Cd6SSe2Te3 (Cm)

The starting structure is that of CdSe (P6_3mc), with 1/2 of the Se replaced by Te and 1/6 of the Se replaced by S in one ordered arrangement.

PBE: plane-wave DFT (Quantum ESPRESSO), gave the structure
HSE06@PBE: hybrid DFT (GPAW), at the PBE geometry
PET-OMAD-S: machine-learned potential, relaxed for itself

Computing times, on virtual CPUs of a shared server
Method | k-points | One run
PBE (Quantum ESPRESSO) | 6×6×3 | not given
GLLB-SC (GPAW) | 6×6×3 | 5.8 min on 4 CPUs
HSE06@PBE (GPAW) | 3×3×2 | 4.2 min on 4 CPUs
PET-OMAD-S | n/a | under 1 s on 1 CPU
One run is the wall time to compute the 12-atom cell from scratch, at fixed geometry with those k-points, plus any analysis of its bands, orbitals and charges, which differs between methods.

Spin-orbit coupling is left out of the properties listed below, though the crystal holds Te. The formation energy's elemental references include the S8 molecule.

The crystal is monoclinic (Cm). Its primitive cell in fractional coordinates:
a, b, c = 4.509, 8.638, 10.717 Å; α, β, γ = 105.06°, 90°, 105.13°
S 0.5712 0.1423 0.7523
Se 0.9039 0.8078 0.4368
Se 0.1801 0.3603 0.496
Cd 0.713 0.426 0.9297
Cd 0.457 0.914 0.8757
Cd 0.3887 0.7773 0.2898
Cd 0.1127 0.2254 0.2409
Cd 0.0549 0.1098 0.6171
Cd 0.7746 0.5492 0.5452
Te 0.8501 0.7002 0.8147
Te 0.2329 0.4657 0.0965
Te 0.5126 0.0252 0.1535

Property | PBE | HSE06@PBE | PET-OMAD-S
Band gap (eV) | 0.28 | 0.96 | n/a
Formation energy (eV/atom) | −0.513 | n/a | −0.460
Volume per atom (Å³) | 32.33 | n/a | 30.45
Bulk modulus (GPa) | n/a | n/a | 46

The PBE gap is so narrow that the bands may be crossed or inverted.

At 0 K, PET-OMAD-S finds no imaginary vibration in a supercell of 24 atoms.